Relaxed structures: Cd2Zn5S5Te2

In Cd2Zn5S5Te2, one S atom in 15 (site 1 of 5) was replaced by N, Cl or As. All runs used one cell of 42 atoms, in which the atoms and the lattice relaxed.

N substituting for S (site 1 of 5) in Cd2Zn5S5Te2 (R3m), 1 in 15, spin-polarized, relaxed in r2SCAN:
42
Lattice="6.007 -3.4682 -0.0002 6.0075 3.469 -0.0001 -2.0028 1.1563 23.3242" pbc="T T T"
Te 0.008 0.005 2.366
Te 4.005 -0.009 2.366
Te 8.003 0.005 2.366
Zn 10.012 1.144 3.497
Zn 2.014 1.163 3.497
Zn 5.996 1.163 3.496
Te 10.012 1.096 6.084
Te 2.055 1.187 6.084
Te 5.955 1.187 6.084
Zn 2.001 -1.156 7.23
Zn 6.006 -1.155 7.23
Zn 4.004 2.313 7.53
N 4.005 2.313 9.432
S 2.002 -1.156 9.467
S 6.007 -1.156 9.467
Zn 10.012 0.769 10.011
Zn 2.338 1.351 10.011
Zn 5.671 1.351 10.011
S 10.012 1.108 12.347
S 2.045 1.181 12.347
S 5.965 1.181 12.347
Cd 2.002 -1.156 13.222
Cd 6.007 -1.156 13.222
Cd 4.005 2.313 13.4
S 2.002 -1.155 15.819
S 6.006 -1.156 15.819
S 4.005 2.313 15.925
Zn 4.004 -2.291 16.501
Zn 1.984 1.146 16.501
Zn 6.026 1.146 16.501
S 4.003 -2.303 18.856
S 1.994 1.153 18.856
S 6.016 1.151 18.856
Cd 4.005 0.008 19.79
Cd 8.016 -0.003 19.797
Cd 6.001 3.465 19.79
S 4.005 0.001 22.362
S 8.011 0 22.369
S 6.006 3.468 22.362
Zn 4.007 -2.31 23.021
Zn 2.002 1.154 23.021
Zn 6.006 1.158 23.021

N substituting for S (site 1 of 5) in Cd2Zn5S5Te2 (R3m), 1 in 15, spin-polarized, relaxed in PBEsol:
42
Lattice="5.9518 -3.4363 -0.0003 5.9525 3.4374 -0.0002 -1.9848 1.1459 23.1805" pbc="T T T"
Te 0.009 0.006 2.336
Te 3.968 -0.01 2.336
Te 7.928 0.006 2.336
Zn 9.92 1.132 3.487
Zn 1.996 1.153 3.488
Zn 5.94 1.153 3.486
Te 9.92 1.08 6.053
Te 2.042 1.179 6.054
Te 5.895 1.179 6.052
Zn 1.983 -1.145 7.19
Zn 5.951 -1.145 7.19
Zn 3.968 2.292 7.491
S 1.984 -1.146 9.424
S 5.952 -1.145 9.424
N 3.968 2.292 9.387
Zn 9.919 0.776 9.947
Zn 2.305 1.332 9.947
Zn 5.631 1.332 9.947
S 9.92 1.101 12.275
S 2.023 1.169 12.275
S 5.913 1.169 12.275
Cd 1.984 -1.145 13.152
Cd 5.951 -1.145 13.152
Cd 3.968 2.292 13.317
S 1.983 -1.145 15.72
S 5.951 -1.145 15.72
S 3.968 2.292 15.823
Zn 3.967 -2.27 16.394
Zn 1.966 1.137 16.395
Zn 5.97 1.136 16.394
S 3.966 -2.283 18.737
S 1.976 1.144 18.737
S 5.96 1.142 18.737
Cd 3.967 0.008 19.667
Cd 7.942 -0.002 19.674
Cd 5.946 3.434 19.667
S 3.967 0.002 22.214
S 7.936 0.001 22.222
S 5.951 3.437 22.214
Zn 3.969 -2.289 22.866
Zn 1.983 1.143 22.866
Zn 5.95 1.148 22.866

Cl substituting for S (site 1 of 5) in Cd2Zn5S5Te2 (R3m), 1 in 15, spin-polarized, relaxed in r2SCAN:
42
Lattice="6.1448 -3.5477 -0.0008 6.145 3.548 -0.0004 -2.0504 1.1838 23.2948" pbc="T T T"
Te 0 0 2.347
Te 4.096 0 2.347
Te 8.193 0 2.346
Zn 4.096 -2.365 3.342
Zn 2.048 1.183 3.342
Zn 6.145 1.183 3.34
Te 4.096 -2.351 6.001
Te 2.036 1.176 6.002
Te 6.159 1.175 5.998
Zn 4.099 2.364 6.925
Zn 2.048 -1.182 7.021
Zn 6.144 -1.182 7.021
S 6.143 -1.18 9.367
Cl 4.11 2.358 9.366
S 8.19 2.366 9.367
Zn 4.095 -2.064 10.162
Zn 1.786 1.033 10.162
Zn 6.391 1.041 10.157
S 4.096 -2.354 12.428
S 2.039 1.178 12.429
S 6.153 1.178 12.428
Cd 2.047 -1.183 13.415
Cd 6.144 -1.182 13.414
Cd 4.097 2.365 13.36
S 2.046 -1.181 15.93
S 6.143 -1.181 15.93
S 4.094 2.367 15.892
Zn 2.051 1.187 16.572
Zn 6.138 1.187 16.572
Zn 10.24 1.178 16.571
S 2.05 1.185 18.899
S 6.14 1.186 18.899
S 10.24 1.18 18.898
Cd 0.001 0.003 19.802
Cd 4.095 -0.002 19.801
Cd 8.189 0.003 19.8
S -0.002 0.002 22.357
S 4.094 0.001 22.357
S 8.19 0.002 22.356
Zn 4.094 -2.364 22.952
Zn 2.046 1.184 22.953
Zn 6.142 1.184 22.952

Cl substituting for S (site 1 of 5) in Cd2Zn5S5Te2 (R3m), 1 in 15, spin-polarized, relaxed in PBEsol:
42
Lattice="6.0952 -3.5191 -0.0002 6.0951 3.5188 -0.0001 -2.0321 1.1733 23.1141" pbc="T T T"
Te 0 0 2.317
Te 4.064 0 2.317
Te 8.127 0 2.317
Zn 4.064 -2.347 3.317
Zn 2.032 1.173 3.317
Zn 6.095 1.173 3.317
Te 4.063 -2.329 5.949
Te 2.017 1.165 5.949
Te 6.11 1.164 5.949
Zn 4.063 2.346 6.88
Zn 2.032 -1.173 6.977
Zn 6.095 -1.173 6.977
S 2.032 -1.173 9.302
S 6.095 -1.173 9.302
Cl 4.065 2.345 9.312
Zn 4.064 -2.079 10.081
Zn 1.801 1.04 10.081
Zn 6.324 1.041 10.08
S 4.063 -2.339 12.345
S 2.025 1.169 12.345
S 6.102 1.169 12.345
Cd 2.032 -1.173 13.311
Cd 6.095 -1.173 13.311
Cd 4.064 2.346 13.266
S 2.031 -1.173 15.807
S 6.095 -1.173 15.807
S 4.063 2.346 15.774
Zn 2.035 1.175 16.438
Zn 6.091 1.175 16.438
Zn 10.158 1.169 16.438
S 2.034 1.175 18.754
S 6.092 1.175 18.754
S 10.158 1.17 18.754
Cd 0.002 0.001 19.647
Cd 4.063 -0.003 19.647
Cd 8.124 0.001 19.646
S -0.001 0.001 22.18
S 4.063 0 22.18
S 8.126 0.001 22.18
Zn 4.063 -2.346 22.764
Zn 2.031 1.174 22.764
Zn 6.094 1.173 22.764

As substituting for S (site 1 of 5) in Cd2Zn5S5Te2 (R3m), 1 in 15, relaxed in r2SCAN:
42
Lattice="6.0706 -3.5048 -0.0001 6.0704 3.5045 -0.0001 -2.0239 1.1685 23.4591" pbc="T T T"
Te 4.047 0.012 2.328
Te 8.104 -0.006 2.328
Te 6.06 3.499 2.328
Zn 4.047 -2.319 3.429
Zn 2.008 1.159 3.429
Zn 6.086 1.159 3.429
Te 4.047 -2.323 6.019
Te 2.012 1.161 6.019
Te 6.082 1.161 6.02
Zn 2.024 -1.168 7.204
Zn 6.071 -1.169 7.204
Zn 4.047 2.336 7.156
S 2.024 -1.168 9.489
S 6.07 -1.169 9.489
As 4.047 2.336 9.493
Zn 2.025 1.17 10.178
Zn 6.068 1.169 10.178
Zn 10.117 1.165 10.178
S 4.047 -2.303 12.54
S 1.994 1.151 12.541
S 6.099 1.151 12.54
Cd 4.047 2.336 13.38
Cd 2.023 -1.168 13.484
Cd 6.071 -1.168 13.484
S 2.023 -1.169 16.039
S 6.071 -1.168 16.039
S 4.046 2.337 15.98
Zn 2.034 1.174 16.652
Zn 6.058 1.175 16.652
Zn 10.118 1.155 16.652
S 2.027 1.17 19.004
S 6.065 1.171 19.004
S 10.118 1.164 19.004
Cd 0.003 0.002 19.911
Cd 4.047 -0.004 19.911
Cd 8.09 0.002 19.904
S 0 0.001 22.482
S 4.046 0 22.482
S 8.093 0 22.474
Zn 2.023 1.171 23.121
Zn 6.072 1.167 23.121
Zn 10.115 1.167 23.12

As substituting for S (site 1 of 5) in Cd2Zn5S5Te2 (R3m), 1 in 15, relaxed in PBEsol:
42
Lattice="6.0194 -3.4753 -0.0002 6.0192 3.4751 -0.0001 -2.0071 1.1588 23.2962" pbc="T T T"
Te 4.013 0.014 2.299
Te 8.037 -0.007 2.299
Te 6.007 3.468 2.299
Zn 4.013 -2.296 3.408
Zn 1.989 1.148 3.409
Zn 6.037 1.148 3.409
Te 4.013 -2.304 5.979
Te 1.995 1.152 5.979
Te 6.031 1.152 5.979
Zn 4.013 2.317 7.11
Zn 2.007 -1.158 7.16
Zn 6.019 -1.159 7.159
S 2.006 -1.158 9.434
S 6.019 -1.159 9.434
As 4.013 2.317 9.442
Zn 4.013 -2.308 10.111
Zn 1.998 1.154 10.111
Zn 6.027 1.154 10.11
S 4.013 -2.282 12.459
S 1.976 1.141 12.459
S 6.048 1.141 12.459
Cd 4.012 2.317 13.29
Cd 2.006 -1.158 13.399
Cd 6.019 -1.158 13.399
S 2.006 -1.159 15.929
S 6.019 -1.158 15.929
S 4.012 2.317 15.864
Zn 10.032 1.145 16.532
Zn 2.018 1.165 16.532
Zn 6.006 1.166 16.532
S 2.01 1.16 18.871
S 6.013 1.162 18.871
S 10.033 1.154 18.871
Cd 0.003 0.003 19.773
Cd 4.012 -0.004 19.773
Cd 8.021 0.002 19.765
S 0 0.001 22.319
S 4.012 0 22.319
S 8.024 0.001 22.309
Zn 2.006 1.162 22.948
Zn 6.021 1.157 22.948
Zn 10.029 1.157 22.948

As substituting for S (site 1 of 5) in Cd2Zn5S5Te2 (R3m), 1 in 15, relaxed in HSE06:
42
Lattice="6.1005 -3.5221 0 6.1005 3.5221 0 -2.0334 1.174 23.5513" pbc="T T T"
Te 4.067 0.012 2.329
Te 8.144 -0.006 2.329
Te 6.091 3.516 2.329
Zn 4.067 -2.331 3.409
Zn 2.019 1.166 3.409
Zn 6.115 1.166 3.409
Te 4.067 -2.33 6.024
Te 2.018 1.165 6.024
Te 6.116 1.165 6.024
Zn 4.067 2.348 7.202
Zn 2.034 -1.174 7.254
Zn 6.101 -1.174 7.254
S 2.034 -1.174 9.536
S 6.101 -1.174 9.536
As 4.067 2.348 9.542
Zn 2.038 1.176 10.239
Zn 6.096 1.176 10.239
Zn 10.168 1.169 10.239
S 4.067 -2.317 12.615
S 2.007 1.158 12.615
S 6.128 1.158 12.615
Cd 4.067 2.348 13.441
Cd 2.034 -1.174 13.538
Cd 6.101 -1.174 13.538
S 4.067 2.348 16.044
S 2.033 -1.174 16.098
S 6.101 -1.174 16.098
Zn 2.044 1.18 16.722
Zn 6.09 1.18 16.722
Zn 10.168 1.162 16.722
S 2.037 1.175 19.091
S 6.096 1.177 19.091
S 10.168 1.171 19.091
Cd 0.003 0.002 19.981
Cd 4.067 -0.003 19.981
Cd 8.131 0.002 19.976
S 8.134 0 22.549
S 0.001 0 22.555
S 4.067 -0.001 22.555
Zn 2.034 1.176 23.201
Zn 6.102 1.173 23.201
Zn 10.166 1.173 23.201
